Relaxed structures: TiV3C2P2

Films of TiV3C2P2 with (11-20) faces were cut to different thicknesses. Each has the bulk's composition, and bare surfaces. The in-plane lattice was held at the bulk's, and all atoms relaxed.

The (11-20) surface of TiV3C2P2 (P3m1), 4.6 Å film, relaxed in r2SCAN:
24
Lattice="10.9864 0 0 0 5.3544 0 0 0 16.058" pbc="T T F"
P 1.777 1.176 6.194
P 7.148 2.389 6.188
Ti 10.902 2.762 6.52
C 4.45 4.455 6.59
C 9.838 4.503 6.58
V 5.486 0.775 6.693
V 8.784 0.774 6.692
V 3.397 2.793 6.709
V 3.249 0.027 8.029
Ti 0.135 0.081 8.029
C 4.45 1.773 8.029
C 9.871 1.813 8.029
V 5.634 3.517 8.029
P 1.713 3.577 8.029
V 8.733 3.555 8.029
P 7.134 5.302 8.029
V 3.397 2.793 9.349
V 5.486 0.775 9.365
V 8.784 0.774 9.366
Ti 10.902 2.762 9.538
C 4.45 4.455 9.468
C 9.838 4.503 9.478
P 1.777 1.176 9.864
P 7.148 2.389 9.87

The (11-20) surface of TiV3C2P2 (P3m1), 4.6 Å film, relaxed in PBEsol:
24
Lattice="10.9683 0 0 0 5.2966 0 0 0 16.058" pbc="T T F"
P 1.769 1.144 6.291
P 7.14 2.405 6.302
Ti 10.87 2.716 6.529
C 4.439 4.418 6.583
C 9.824 4.451 6.58
V 5.462 0.782 6.694
V 8.785 0.771 6.682
V 3.416 2.755 6.701
V 3.237 0.009 8.029
Ti 0.138 0.064 8.029
C 4.436 1.755 8.029
C 9.844 1.777 8.029
P 1.71 3.483 8.029
V 5.63 3.491 8.029
V 8.712 3.507 8.029
P 7.128 5.291 8.029
V 5.462 0.782 9.364
V 8.785 0.771 9.376
V 3.416 2.755 9.357
Ti 10.87 2.716 9.529
C 4.439 4.418 9.475
C 9.824 4.451 9.478
P 1.769 1.144 9.767
P 7.14 2.405 9.756

The (11-20) surface of TiV3C2P2 (P3m1), 6.1 Å film, relaxed in r2SCAN:
32
Lattice="10.9864 0 0 0 5.3544 0 0 0 17.587" pbc="T T F"
P 7.162 2.345 6.104
P 1.786 1.176 6.174
Ti 10.922 2.767 6.519
C 4.45 4.463 6.557
C 9.822 4.514 6.571
V 5.485 0.785 6.713
V 8.747 0.785 6.736
V 3.416 2.775 6.696
Ti 0.086 0.053 7.949
V 3.308 0.014 8.018
C 9.873 1.807 8.017
P 1.735 3.577 7.984
V 5.532 3.556 8.023
V 8.761 3.554 8.014
C 4.438 1.78 8.058
P 7.136 5.316 8.073
P 7.136 2.638 9.514
C 4.438 4.457 9.529
P 1.735 0.899 9.603
V 5.532 0.879 9.564
V 8.761 0.877 9.573
Ti 0.086 2.73 9.638
V 3.308 2.691 9.569
C 9.873 4.485 9.57
V 3.416 0.098 10.891
V 5.485 3.462 10.874
V 8.747 3.462 10.851
C 4.45 1.786 11.03
C 9.822 1.837 11.016
Ti 10.922 0.09 11.068
P 1.786 3.853 11.413
P 7.162 5.022 11.484

The (11-20) surface of TiV3C2P2 (P3m1), 6.1 Å film, relaxed in PBEsol:
32
Lattice="10.9683 0 0 0 5.2966 0 0 0 17.587" pbc="T T F"
P 1.779 1.132 6.278
P 7.141 2.395 6.277
Ti 10.909 2.731 6.534
C 4.44 4.419 6.57
C 9.805 4.463 6.575
V 5.475 0.786 6.735
V 8.745 0.786 6.745
V 3.413 2.737 6.707
Ti 0.076 0.043 7.971
V 3.305 0.009 8.033
C 9.856 1.782 8.027
P 1.726 3.524 7.991
V 5.536 3.508 8.016
V 8.745 3.506 8.007
C 4.428 1.755 8.068
P 7.129 5.266 8.078
P 7.129 2.618 9.509
C 4.428 4.403 9.519
P 1.726 0.876 9.596
V 5.536 0.86 9.571
V 8.745 0.857 9.58
Ti 0.076 2.691 9.616
V 3.305 2.657 9.554
C 9.856 4.431 9.56
V 8.745 3.434 10.842
V 3.413 0.089 10.88
V 5.475 3.435 10.852
C 4.44 1.77 11.017
C 9.805 1.814 11.012
Ti 10.909 0.083 11.053
P 1.779 3.78 11.309
P 7.141 5.043 11.31

The (11-20) surface of TiV3C2P2 (P3m1), 7.6 Å film, relaxed in r2SCAN:
40
Lattice="10.9864 0 0 0 5.3544 0 0 0 19.1161" pbc="T T F"
P 7.155 2.372 6.102
P 1.784 1.174 6.154
Ti 10.924 2.759 6.492
C 4.461 4.465 6.561
C 9.805 4.504 6.578
V 5.501 0.779 6.71
V 8.736 0.806 6.728
V 3.424 2.785 6.673
Ti 0.095 0.039 7.933
C 4.438 1.783 8.036
C 9.855 1.795 7.987
P 1.741 3.567 7.962
V 8.752 3.568 7.991
V 3.333 5.353 8.038
V 5.524 3.561 8.078
P 7.134 5.315 8.058
P 1.745 0.902 9.558
V 5.494 0.921 9.558
V 8.803 0.861 9.558
V 3.34 2.655 9.558
P 7.151 2.665 9.558
Ti 10.977 2.697 9.558
C 4.425 4.454 9.558
C 9.884 4.468 9.558
V 5.524 3.561 11.038
C 4.438 1.783 11.08
C 9.855 1.795 11.129
V 8.752 3.568 11.125
P 7.134 5.315 11.058
V 3.333 5.353 11.078
Ti 0.095 0.039 11.183
P 1.741 3.567 11.154
V 5.501 0.779 12.406
V 8.736 0.806 12.388
V 3.424 2.785 12.443
C 9.805 4.504 12.538
Ti 10.924 2.759 12.624
C 4.461 4.465 12.555
P 1.784 1.174 12.962
P 7.155 2.372 13.014

The (11-20) surface of TiV3C2P2 (P3m1), 7.6 Å film, relaxed in PBEsol:
40
Lattice="10.9683 0 0 0 5.2966 0 0 0 19.1161" pbc="T T F"
P 1.782 1.13 6.275
P 7.132 2.416 6.271
Ti 10.903 2.723 6.521
C 4.455 4.42 6.58
C 9.789 4.454 6.589
V 5.488 0.786 6.739
V 8.73 0.797 6.744
V 3.425 2.748 6.691
Ti 0.086 0.03 7.962
C 9.842 1.774 8.008
P 1.735 3.514 7.976
V 8.737 3.52 8.016
V 3.322 5.292 8.049
C 4.424 1.764 8.057
V 5.528 3.516 8.081
P 7.124 5.268 8.078
P 1.739 0.888 9.558
V 5.471 0.897 9.558
V 8.802 0.858 9.558
V 3.344 2.637 9.558
P 7.144 2.629 9.558
Ti 10.964 2.664 9.558
C 4.416 4.403 9.558
C 9.868 4.418 9.558
V 5.528 3.516 11.035
P 7.124 5.268 11.038
C 4.424 1.764 11.059
C 9.842 1.774 11.108
P 1.735 3.514 11.14
V 8.737 3.52 11.101
V 3.322 5.292 11.067
Ti 0.086 0.03 11.154
V 5.488 0.786 12.377
V 8.73 0.797 12.372
V 3.425 2.748 12.425
C 4.455 4.42 12.536
C 9.789 4.454 12.527
Ti 10.903 2.723 12.596
P 1.782 1.13 12.841
P 7.132 2.416 12.845
